Relaxed structures: Fe

In pure Fe, a fraction x of the Fe atoms was replaced by Co. Every composition used one cell of 4 atoms, and the atoms and the lattice relaxed.

FeCo3 (Fm-3m), spin-polarized, relaxed in PBEsol (VASP):
{"group": "Fm-3m", "cell": {"a": 5.557}, "sites": [["Co", "4a", 0, 0, 0], ["Co", "8c", 0.25, 0.25, 0.25], ["Fe", "4b", 0, 0, 0.5]]}
